Relaxed structures: Sc4Ir2In

One point defect at a time was put into Sc4Ir2In: Sc vacancy (10-fold site); In vacancy. The perfect cell has 49 atoms. Its lattice was held, and the atoms relaxed.

Sc4Ir2In (R-3m), relaxed in r2SCAN+SOC:
{"group": "R-3m", "cell": {"a": 4.664, "c": 22.204}, "sites": [["In", "3a", 0, 0, 0], ["Ir", "6c", 0, 0, 0.2534], ["Sc", "6c", 0, 0, 0.133], ["Sc", "6c", 0, 0, 0.387]]}

A neutral Sc vacancy (10-fold site) in Sc4Ir2In (R-3m), 49-atom cell, relaxed in r2SCAN:
{"group": "R3", "cell": {"a": 12.341, "c": 22.225}, "sites": [["In", "3a", 0, 0, 0.5725], ["In", "9b", 0.0453, 0.813, 0.2372], ["In", "9b", 0.1789, 0.0309, 0.9089], ["Ir", "3a", 0, 0, 0.3172], ["Ir", "3a", 0, 0, 0.8179], ["Ir", "9b", 0.0372, 0.812, 0.4918], ["Ir", "9b", 0.0524, 0.8106, 0.9862], ["Ir", "9b", 0.1445, 0.429, 0.825], ["Ir", "9b", 0.1518, 0.4297, 0.3188], ["Sc", "3a", 0, 0, 0.1772], ["Sc", "3a", 0, 0, 0.4396], ["Sc", "3a", 0, 0, 0.7038], ["Sc", "9b", 0.0394, 0.7963, 0.8388], ["Sc", "9b", 0.0537, 0.8144, 0.3693], ["Sc", "9b", 0.0567, 0.8093, 0.6236], ["Sc", "9b", 0.0636, 0.5807, 0.7733], ["Sc", "9b", 0.1236, 0.4267, 0.4366], ["Sc", "9b", 0.1275, 0.4293, 0.1955], ["Sc", "9b", 0.1344, 0.4176, 0.9602], ["Sc", "9b", 0.1879, 0.4645, 0.7057]]}

A neutral Sc vacancy (10-fold site) in Sc4Ir2In (R-3m), 49-atom cell, relaxed in PBEsol:
{"group": "R3", "cell": {"a": 12.244, "c": 22.027}, "sites": [["In", "3a", 0, 0, 0.1438], ["In", "9b", 0.0445, 0.8124, 0.8085], ["In", "9b", 0.1771, 0.0303, 0.4804], ["Ir", "3a", 0, 0, 0.3891], ["Ir", "3a", 0, 0, 0.888], ["Ir", "9b", 0.0362, 0.8123, 0.0637], ["Ir", "9b", 0.0526, 0.8108, 0.5573], ["Ir", "9b", 0.1444, 0.4286, 0.3971], ["Ir", "9b", 0.1532, 0.4299, 0.8901], ["Sc", "3a", 0, 0, 0.0109], ["Sc", "3a", 0, 0, 0.2748], ["Sc", "3a", 0, 0, 0.7481], ["Sc", "9b", 0.0388, 0.7956, 0.4091], ["Sc", "9b", 0.0541, 0.8145, 0.9407], ["Sc", "9b", 0.0578, 0.8098, 0.1951], ["Sc", "9b", 0.0615, 0.5773, 0.3447], ["Sc", "9b", 0.1227, 0.4266, 0.0081], ["Sc", "9b", 0.1266, 0.4293, 0.7675], ["Sc", "9b", 0.1338, 0.4174, 0.5318], ["Sc", "9b", 0.1902, 0.4663, 0.2775]]}

A neutral Sc vacancy (10-fold site) in Sc4Ir2In (R-3m), 49-atom cell, relaxed in r2SCAN+SOC:
{"group": "R3", "cell": {"a": 12.339, "c": 22.204}, "sites": [["In", "3a", 0, 0, 0.4276], ["In", "9b", 0.0311, 0.1781, 0.0909], ["In", "9b", 0.1461, 0.712, 0.4294], ["Ir", "3a", 0, 0, 0.1818], ["Ir", "3a", 0, 0, 0.6832], ["Ir", "9b", 0.0491, 0.2376, 0.8415], ["Ir", "9b", 0.0552, 0.2369, 0.3478], ["Ir", "9b", 0.1441, 0.7189, 0.6808], ["Ir", "9b", 0.145, 0.7038, 0.1747], ["Sc", "3a", 0, 0, 0.2963], ["Sc", "3a", 0, 0, 0.5604], ["Sc", "3a", 0, 0, 0.8223], ["Sc", "9b", 0.0314, 0.2407, 0.2299], ["Sc", "9b", 0.0319, 0.2374, 0.4712], ["Sc", "9b", 0.0499, 0.2491, 0.7067], ["Sc", "9b", 0.0568, 0.2036, 0.961], ["Sc", "9b", 0.13, 0.7065, 0.8278], ["Sc", "9b", 0.1428, 0.7233, 0.0432], ["Sc", "9b", 0.1475, 0.7198, 0.2973], ["Sc", "9b", 0.1497, 0.7517, 0.5601]]}

A neutral In vacancy in Sc4Ir2In (R-3m), 49-atom cell, relaxed in r2SCAN:
{"group": "R-3", "cell": {"a": 12.341, "c": 22.225}, "sites": [["In", "18f", 0.0501, 0.8155, 0.6642], ["Ir", "6c", 0, 0, 0.2545], ["Ir", "18f", 0.0435, 0.8049, 0.9176], ["Ir", "18f", 0.0436, 0.8009, 0.4121], ["Sc", "6c", 0, 0, 0.1341], ["Sc", "6c", 0, 0, 0.3938], ["Sc", "18f", 0.0387, 0.8179, 0.0464], ["Sc", "18f", 0.0512, 0.8079, 0.7964], ["Sc", "18f", 0.0517, 0.8092, 0.2783], ["Sc", "18f", 0.0769, 0.5855, 0.1983]]}

A neutral In vacancy in Sc4Ir2In (R-3m), 49-atom cell, relaxed in PBEsol:
{"group": "R-3", "cell": {"a": 12.244, "c": 22.027}, "sites": [["In", "18f", 0.0483, 0.8209, 0.6616], ["Ir", "6c", 0, 0, 0.2557], ["Ir", "18f", 0.0407, 0.8047, 0.917], ["Ir", "18f", 0.0435, 0.7973, 0.4107], ["Sc", "6c", 0, 0, 0.1344], ["Sc", "6c", 0, 0, 0.4048], ["Sc", "18f", 0.0348, 0.8158, 0.0444], ["Sc", "18f", 0.0516, 0.8073, 0.2778], ["Sc", "18f", 0.0538, 0.8101, 0.7947], ["Sc", "18f", 0.0658, 0.57, 0.1958]]}

A neutral In vacancy in Sc4Ir2In (R-3m), 49-atom cell, relaxed in r2SCAN+SOC:
{"group": "R-3", "cell": {"a": 12.339, "c": 22.204}, "sites": [["In", "18f", 0.0499, 0.2347, 0.6644], ["Ir", "6c", 0, 0, 0.2545], ["Ir", "18f", 0.0435, 0.2419, 0.412], ["Ir", "18f", 0.0438, 0.2388, 0.9178], ["Sc", "6c", 0, 0, 0.1336], ["Sc", "6c", 0, 0, 0.393], ["Sc", "18f", 0.0392, 0.2215, 0.0466], ["Sc", "18f", 0.0508, 0.2428, 0.7966], ["Sc", "18f", 0.0515, 0.2423, 0.2785], ["Sc", "18f", 0.0784, 0.4904, 0.1986]]}
